Relaxed structures: FeCoNi

In FeCoNi, every Ni atom was replaced by Mn or Pt. Each began in the structure of FeCoNi, and the atoms and the lattice relaxed within its symmetry.

FeCoPt (P3m1), held on the lattice of FeCoNi, spin-polarized, relaxed in PBEsol (VASP):
{"group": "P3m1", "cell": {"a": 2.458, "c": 6.099}, "sites": [["Co", "1c", "2/3", "1/3", 0.6837], ["Fe", "1a", 0, 0, 0.9832], ["Pt", "1b", "1/3", "2/3", 0.3331]]}
